Tetragonal Fe2PdAs from first principles

The starting structure is that of Fe2NiP (I-4), with Ni replaced by Pd, and P replaced by As.

Method
VASP relaxed the atoms and the lattice in PBE, with PBE PAW potentials (Fe_pv, As, Pd), a 520 eV cutoff, Gaussian smearing of 0.1 eV and 6×6×6 k-points along the computed cell's own vectors. The spins are collinear and spin–orbit coupling is left out, so no moment has an orbital part. An atom's moment is the part within a sphere round it, so the atoms' moments needn't add up to the cell's. In a test, such moments on V to Ni lay typically 0.2 to 0.4 μB from measured ordered moments. In a test, a search of spin orders like the one below ended with antiparallel spins for three in four known antiferromagnets, and with parallel ones for seven in eight ferromagnets.

Computing times, on virtual CPUs of a shared Intel Xeon server
Method | k-points | Work | Runs | Total CPU time
PBE (VASP) | 6×6×6 | 1 cell of 16 atoms, relaxed | 5 | 4 h
A total includes any relaxation, mostly from another method's geometry, and further runs for band edges, spin states, other properties or references, whose cells and meshes can differ.

The PBE formation energy is against the pure elements, each relaxed by the same method, and has no fitted corrections. In a test on known compounds, such values lay typically 0.05 eV per atom from measured enthalpies, and over 0.18 in one case of ten. It doesn't show whether the crystal is stable against other compounds.

Structure
The crystal is tetragonal (I-4). Its 16-atom cell in extended XYZ format, in Å:
16
Lattice="-4.92 4.92 2.2856 4.92 -4.92 2.2856 4.92 4.92 -2.2856" pbc="T T T"
Fe -0.673 0.933 3.465
Fe 0.268 3.697 -0.041
Fe 0.933 0.673 1.106
Fe 3.987 4.247 -1.18
Fe 4.652 1.223 2.245
Fe 5.593 3.987 1.18
Fe -1.223 4.652 2.326
Fe 6.143 0.268 0.041
As 4.51 2.066 -0.041
As 2.854 -0.41 2.327
As 0.41 2.854 2.244
As 2.066 5.33 0.041
Pd 2.112 1.665 3.569
Pd 6.585 2.808 -1.283
Pd -1.665 2.112 1.002
Pd 2.808 3.255 1.283

Spin moments in μB, in the same order of atoms:
PBE: 2.62 2.11 2.62 2.62 2.11 2.62 2.11 2.11 −0.07 −0.07 −0.07 −0.07 0.06 0.06 0.06 0.06

Results
Net spin moment of the 16-atom cell: PBE gives 18.65 μB
Formation energy: PBE gives −0.084 eV/atom
Volume: PBE gives 13.83 Å³ per atom

In PBE the state given has parallel spins, and no gap or one of under 0.1 eV. Its spins started with sizes of 3 μB on Fe. The crystal was first relaxed from a start with parallel spins, and two other patterns of signs were then tried at that geometry. The first state is the one given. The nearest other had antiparallel spins that don't cancel, with a net moment of 2.35 μB for this cell, and lay 28 meV per atom of Fe above it. An order that wasn't tried may lie lower. The relaxation kept the symmetry of the atoms and their starting spins. Any distortions of under 0.02 Å were then averaged out.